Relaxed structures: CrCo

The outermost plane of Cr on both faces of a (110) film of CrCo was replaced by Mn, Nb or W. The film has 10 atoms in its cell. They relaxed, at the in-plane lattice that an earlier step gave it.

A (110) film of CrCo, about 9 Å thick ({100} on the underlying cubic axes), relaxed in PBEsol (VASP):
10
Lattice="3.4915 0 0 0 3.4546 0 0 0 19.9116" pbc="T T F"
Cr 1.746 0 6.588
Co 0 1.727 6.579
Co 0 0 8.239
Cr 1.746 1.727 8.175
Cr 1.746 0 9.956
Co 0 1.727 9.956
Co 0 0 11.672
Cr 1.746 1.727 11.736
Cr 1.746 0 13.323
Co 0 1.727 13.332

A (110) film of CrCo, about 9 Å thick ({100} on the underlying cubic axes), with Mn for the outermost Cr, spin-polarized, relaxed in PBEsol (VASP) (doubtful):
10
Lattice="3.4915 0 0 0 3.4546 0 0 0 19.7602" pbc="T T F"
Mn 1.746 0 6.403
Co 0 1.727 6.491
Cr 1.746 1.727 8.137
Co 0 0 8.153
Cr 1.746 0 9.88
Co 0 1.727 9.88
Co 0 0 11.608
Cr 1.746 1.727 11.624
Co 0 1.727 13.269
Mn 1.746 0 13.357

A (110) film of CrCo, about 9 Å thick ({100} on the underlying cubic axes), with Nb for the outermost Cr, spin-polarized, relaxed in PBEsol (VASP):
10
Lattice="3.4915 0 0 0 3.4546 0 0 0 19.7602" pbc="T T F"
Nb 1.746 0 6.087
Co 0 1.727 6.422
Co 0 0 8.161
Cr 1.746 1.727 8.199
Cr 1.746 0 9.88
Co 0 1.727 9.88
Co 0 0 11.599
Cr 1.746 1.727 11.562
Co 0 1.727 13.338
Nb 1.746 0 13.673

A (110) film of CrCo, about 9 Å thick ({100} on the underlying cubic axes), with W for the outermost Cr, relaxed in PBEsol (VASP):
10
Lattice="3.4915 0 0 0 3.4546 0 0 0 19.7602" pbc="T T F"
W 1.746 0 6.275
Co 0 1.727 6.443
Cr 1.746 1.727 8.147
Co 0 0 8.162
Cr 1.746 0 9.88
Co 0 1.727 9.88
Co 0 0 11.599
Cr 1.746 1.727 11.614
Co 0 1.727 13.317
W 1.746 0 13.485
